Trigonal Rh2Cu7 from first principles

Rh2Cu7 was built from Ni2Cu7 (P-31m) by replacing Ni by Rh.

The geometry is from r2SCAN (our DFT code, 500 eV cutoff) under symmetry constraints. Single-point runs followed with PBEsol+SOC (VASP). Values from the hybrid HSE06 (our DFT code) and PBEsol (our DFT code) follow a separate relaxation.

Computing times, on virtual CPUs of a shared AMD EPYC server
Method | k-points | One run
r2SCAN (our DFT code) | 9×9×5 | 83 s on 1 CPU
PBEsol (our DFT code) | 9×9×5 | 46 s on 1 CPU
PBEsol+SOC (VASP) | 9×9×5 | not given
r2SCAN+rVV10 (our DFT code) | 9×9×5 | 42 s on 1 CPU
mBEEF (VASP) | 9×9×5 | not given
HSE06 (our DFT code) | 9×9×5 | 39 s on 8 CPUs
One run is the wall time to compute the 9-atom cell from scratch, at fixed geometry with those k-points, plus any analysis of its bands, orbitals and charges, which differs between methods.

HSE06 tends to make a metal's bands too wide and its moments too large, so a GGA is often nearer to measurement. The density of states is a broadened average over interpolated bands, and can be 20% or more from the value at the Fermi level itself.

The crystal is trigonal (P-31m). Its primitive cell in extended XYZ format, in Å:
9
Lattice="4.4652 0 0 -2.2326 3.867 0 0 0 6.2922" pbc="T T T"
Rh 0 2.578 0
Rh 2.233 1.289 0
Cu 0 0 0
Cu 1.478 0 2.134
Cu 2.987 0 4.158
Cu -0.739 1.28 2.134
Cu -1.494 2.587 4.158
Cu 1.494 2.587 2.134
Cu 0.739 1.28 4.158

Formation energy (eV/atom): r2SCAN gives 0.004, HSE06 gives −0.016, PBEsol gives 0.017
Volume per atom (Å³): r2SCAN gives 12.07, HSE06 gives 12.37, PBEsol gives 11.92
Bulk modulus (GPa): r2SCAN gives 187, PBEsol gives 195
Density of states at E_F (states/eV per atom): r2SCAN gives 0.44, HSE06 gives 0.26, PBEsol gives 0.50, PBEsol+SOC gives 0.51
Shear modulus (GPa): r2SCAN gives 72, PBEsol gives 76
Debye temperature from elasticity (K): r2SCAN gives 393, PBEsol gives 401
Highest phonon at Γ (cm⁻¹): PBEsol gives 249

It has no band gap in r2SCAN, and the states at the Fermi level are mainly Rh d and Cu d. It has none in HSE06 either. The machine-learned potential SevenNet-l3i5 disagrees on the shear modulus, giving 47 GPa.

At 0 K, PBEsol finds no imaginary vibration at the zone centre.